Relaxed structures: Ga4Al2As5Sb

In Ga4Al2As5Sb, one Sb atom in 4 was replaced by Ge, Te or Bi. All runs used one cell of 48 atoms, in which the atoms and the lattice relaxed.

Ge substituting for Sb in Ga4Al2As5Sb (Pm), 1 in 4, relaxed in PBEsol:
48
Lattice="-7.028 8.0411 0.0026 -7.028 -8.0411 0.0026 -7.0317 0 9.9649" pbc="T T T"
Al -10.427 -2.003 0.046
Al -3.399 -2.017 0.043
Al -10.427 2.01 0.042
Al -3.546 2.01 0.005
Al -7.174 -4.005 0.121
Al -0.146 -0.015 0.118
Al -7.092 0.16 0.073
Al -7.092 3.861 0.073
As -10.516 -6.031 2.472
As -10.521 -2.009 2.496
As -7.042 0.009 2.536
As -10.51 2.01 2.493
As -7.042 4.012 2.536
As -10.521 6.03 2.496
As -7.044 -4.02 2.567
As -14.072 0 2.57
Ga -11.701 -4.031 3.288
Ga -11.695 0.006 3.308
Ga -4.673 0.011 3.285
Ga -11.695 4.015 3.308
Ga -8.224 -6.031 3.383
Ga -8.217 -2 3.367
Ga -8.208 2.01 3.382
Ga -8.217 6.021 3.367
As -11.691 -4.018 5.742
As -4.663 -0.002 5.739
As -15.244 -2.009 5.813
As -8.216 -2.011 5.81
As -11.704 0.026 5.759
As -15.221 2.01 5.826
As -8.229 2.01 5.822
As -11.704 3.994 5.759
Ga -12.892 -6.031 6.502
Ga -12.88 -2.001 6.511
Ga -12.88 6.021 6.511
Ga -9.37 -4.033 6.637
Ga -16.398 0.012 6.64
Ga -9.384 -0.009 6.646
Ga -9.384 4.03 6.646
Ga -12.889 2.01 6.684
Sb -12.877 -6.031 9.111
As -16.433 -4.037 9.124
Sb -12.883 -1.971 9.12
As -16.384 0.004 9.117
As -9.405 0.017 9.122
Ge -12.84 2.01 9.099
As -16.384 4.016 9.117
Sb -12.883 5.991 9.12

Te substituting for Sb in Ga4Al2As5Sb (Pm), 1 in 4, relaxed in PBEsol:
48
Lattice="-7.0771 8.1526 -0.0141 -7.0771 -8.1526 -0.0141 -7.0571 0 9.9256" pbc="T T T"
Al -3.428 -2.054 0.048
Al -10.505 -2.022 0.034
Al -10.521 2.038 0.03
Al -7.205 -4.077 0.093
Al -7.213 -0.05 0.122
Al -0.128 0 0.107
Al -3.373 2.038 0.066
Al -7.213 4.126 0.122
As -10.594 -6.114 2.49
As -10.581 -2.031 2.482
As -14.172 -0.003 2.537
As -10.585 2.038 2.479
As -10.581 6.107 2.482
As -7.095 -4.073 2.551
As -7.083 0.012 2.566
As -7.083 4.064 2.566
Ga -11.778 0.004 3.244
Ga -11.778 4.072 3.244
Ga -8.262 -6.114 3.33
Ga -11.765 -4.065 3.258
Ga -8.267 -2.036 3.337
Ga -4.688 -0.011 3.272
Ga -8.279 2.038 3.349
Ga -8.267 6.113 3.337
As -11.759 -4.078 5.72
As -11.752 -0.02 5.717
As -4.682 0.002 5.734
As -11.752 4.096 5.717
As -15.339 -2.047 5.775
As -8.262 -2.029 5.789
As -15.363 2.038 5.78
As -8.253 2.038 5.796
Ga -12.964 2.038 6.298
Ga -12.971 -2.049 6.443
Ga -12.971 6.125 6.443
Ga -12.956 -6.114 6.453
Ga -9.425 -4.06 6.586
Ga -16.502 -0.016 6.572
Ga -9.415 0.008 6.588
Ga -9.415 4.068 6.588
Sb -12.954 -6.114 9.073
As -16.52 -4.068 9.068
Sb -12.939 -2.042 9.065
As -16.494 0.015 9.067
As -9.443 -0.008 9.082
Te -12.951 2.038 9.055
As -16.494 4.061 9.067
Sb -12.939 6.118 9.065

Bi substituting for Sb in Ga4Al2As5Sb (Pm), 1 in 4, relaxed in PBEsol:
48
Lattice="-7.0541 8.1265 -0.0093 -7.0541 -8.1265 -0.0093 -7.0409 0 9.9683" pbc="T T T"
Al -10.483 -2.043 0.027
Al -3.429 -2.02 0.036
Al -10.481 2.032 0.03
Al -7.163 -4.061 0.097
Al -7.209 -0.036 0.116
Al -0.109 -0.002 0.106
Al -3.371 2.032 0.051
Al -7.209 4.1 0.116
As -10.546 -6.095 2.492
As -10.547 -2.037 2.481
As -14.12 0.001 2.549
As -10.552 2.032 2.484
As -10.547 6.1 2.481
As -7.066 -4.064 2.558
As -7.073 -0.007 2.571
As -7.073 4.07 2.571
Ga -11.735 -4.062 3.273
Ga -11.731 -0.006 3.266
Ga -4.681 -0.001 3.282
Ga -11.731 4.069 3.266
Ga -8.24 -6.095 3.365
Ga -8.241 -2.038 3.37
Ga -8.243 2.032 3.362
Ga -8.241 6.102 3.37
As -11.727 -4.063 5.735
As -11.721 -0.006 5.724
As -4.673 0 5.744
As -11.721 4.069 5.724
As -15.296 -2.029 5.808
As -8.242 -2.035 5.817
As -15.298 2.032 5.8
As -8.239 2.032 5.811
Ga -12.923 -6.095 6.496
Ga -12.924 -2.031 6.494
Ga -12.921 2.032 6.452
Ga -12.924 6.094 6.494
Ga -9.399 -4.064 6.637
Ga -16.453 0 6.628
Ga -9.395 0.001 6.633
Ga -9.395 4.062 6.633
Sb -12.911 -6.095 9.111
As -16.441 -4.058 9.11
Sb -12.912 -2.029 9.109
As -16.478 -0.006 9.114
As -9.387 -0.005 9.119
Bi -12.908 2.032 9.121
As -16.478 4.069 9.114
Sb -12.912 6.093 9.109
